Relaxed structures: ZnSiO3

One point defect at a time was put into ZnSiO3: O vacancy (site 1 of 6); O vacancy (site 4 of 6); Zn vacancy (4-fold site). The perfect cell has 40 atoms. Its lattice was held, and the atoms relaxed.

A neutral O vacancy (site 1 of 6) in ZnSiO3 (Cm), 40-atom cell, relaxed in PBE (doubtful: the cells may differ in a second way, such as a distortion that only some of them made, so their differences needn't come from the stated change):
39
Lattice="-6.814 -4.1765 -0.1888 1.3622 5.5686 -5.7727 1.3622 -5.5686 -5.7727" pbc="T T T"
Si 1.054 -0.047 -10.461
O 1.824 -1.502 -10.208
Si -2.002 -2.788 -9.71
O -0.329 -2.79 -9.372
O -0.272 -0.033 -9.432
O -2.462 -4.165 -8.617
O -2.425 -1.391 -8.617
O -4.962 -5.588 -7.6
Zn -0.23 1.392 -7.485
Zn 0.121 -4.179 -7.44
Zn 0 -1.348 -7.359
Zn -3.808 -6.994 -7.135
Zn -3.908 -4.134 -7.096
Zn -3.911 -1.427 -7.083
O 1.573 1.392 -6.87
O -0.754 -5.528 -6.248
O -0.74 -2.821 -6.249
O -0.967 -0.02 -6.245
O -0.976 2.801 -6.242
O -3.489 -6.965 -5.099
O -3.475 -1.395 -5.057
O -3.495 1.397 -5.093
O -3.488 -4.169 -5.045
Si -0.286 -2.739 -4.691
Si -0.389 0.167 -4.715
Si -0.403 2.626 -4.709
O 0.473 -1.278 -4.438
O 0.509 -4.182 -4.328
Si -3.325 -5.583 -3.949
Si -3.283 -2.77 -3.93
Si -3.346 0.008 -3.925
O -1.601 -2.771 -3.654
O -1.673 0.033 -3.604
O -3.607 -4.18 -2.775
O -3.67 -1.396 -2.798
O -6.21 -2.795 -2.223
O -6.338 -5.557 -1.838
Zn -1.384 -1.432 -1.594
Zn -5.176 -4.162 -1.353

A neutral O vacancy (site 4 of 6) in ZnSiO3 (Cm), 40-atom cell, relaxed in PBE (doubtful: the cells may differ in a second way, such as a distortion that only some of them made, so their differences needn't come from the stated change):
39
Lattice="-6.814 -4.1765 -0.1888 1.3622 5.5686 -5.7727 1.3622 -5.5686 -5.7727" pbc="T T T"
Si 1.007 -0.011 -10.462
O 1.85 -1.398 -10.14
Si -1.967 -2.789 -9.717
O -0.29 -2.778 -9.351
O -0.275 -0.062 -9.405
O -2.472 -4.18 -8.664
O -2.437 -1.374 -8.619
O -4.985 -5.638 -7.379
Zn -0.016 -1.412 -7.447
Zn -0.204 1.407 -7.381
O 1.67 1.389 -7.426
Zn 0.266 -4.164 -7.193
Zn -3.674 -6.96 -7.105
Zn -3.91 -4.139 -7.132
Zn -3.985 -1.385 -7.148
O -0.911 -2.821 -6.342
O -0.917 -0.055 -6.261
O -0.845 -5.53 -6.236
O -0.954 2.823 -6.187
O -3.425 -6.979 -5.083
O -3.495 -4.206 -5.059
O -3.504 -1.365 -5.067
O -3.416 1.411 -5.114
Si -0.639 -2.79 -4.719
Si -0.388 -0.01 -4.725
Si -0.373 2.783 -4.671
O 0.471 1.378 -4.49
O 0.349 -4.117 -4.405
O 0.308 -1.457 -4.366
Si -3.101 -2.783 -4.002
Si -3.305 0.034 -3.963
Si -3.304 -5.596 -3.948
O -1.648 0.062 -3.646
O -3.477 -4.154 -2.773
O -3.459 -1.421 -2.777
O -6.123 -2.777 -2.01
Zn -1.535 -1.373 -1.683
Zn -5.103 -4.212 -1.357
O 0.33 -1.313 -1.442

A neutral Zn vacancy (4-fold site) in ZnSiO3 (Cm), 40-atom cell, relaxed in PBE (doubtful: the cells may differ in a second way, such as a distortion that only some of them made, so their differences needn't come from the stated change):
39
Lattice="-6.814 -4.1765 -0.1888 1.3622 5.5686 -5.7727 1.3622 -5.5686 -5.7727" pbc="T T T"
Si 1.067 -0.005 -10.453
O 1.912 -1.399 -10.136
Si -1.939 -2.808 -9.758
O -0.24 -2.755 -9.501
O -0.284 0 -9.458
O -2.234 -4.155 -8.644
O -2.283 -1.459 -8.571
O -5.002 -8.117 -7.486
Zn -0.104 -4.154 -7.504
Zn -0.274 -1.365 -7.469
O -4.817 -0.28 -7.527
Zn -0.287 1.343 -7.515
O 1.649 -0.756 -7.427
O 1.611 0.744 -7.182
Zn -3.952 -6.537 -7.129
Zn -3.85 -1.891 -7.103
O -0.686 -5.594 -6.254
O -0.727 2.804 -6.286
O -0.84 -2.793 -6.219
O -0.982 -0.005 -6.191
O -3.528 -6.896 -5.089
O -3.438 -1.447 -5.092
O -3.479 1.396 -5.146
O -3.539 -4.151 -4.976
Si -0.347 -2.78 -4.676
Si -0.343 0 -4.714
Si -0.277 2.785 -4.734
O 0.505 -1.387 -4.412
O 0.518 1.376 -4.404
O 0.492 -4.16 -4.314
Si -3.345 -5.537 -3.961
Si -3.318 0.023 -3.955
Si -3.351 -2.775 -3.924
O -1.638 -2.764 -3.587
O -1.609 -0.023 -3.606
O -3.803 -1.317 -2.845
O -3.65 -4.173 -2.686
Zn -1.225 -1.399 -1.677
Zn -5.32 -4.158 -1.385
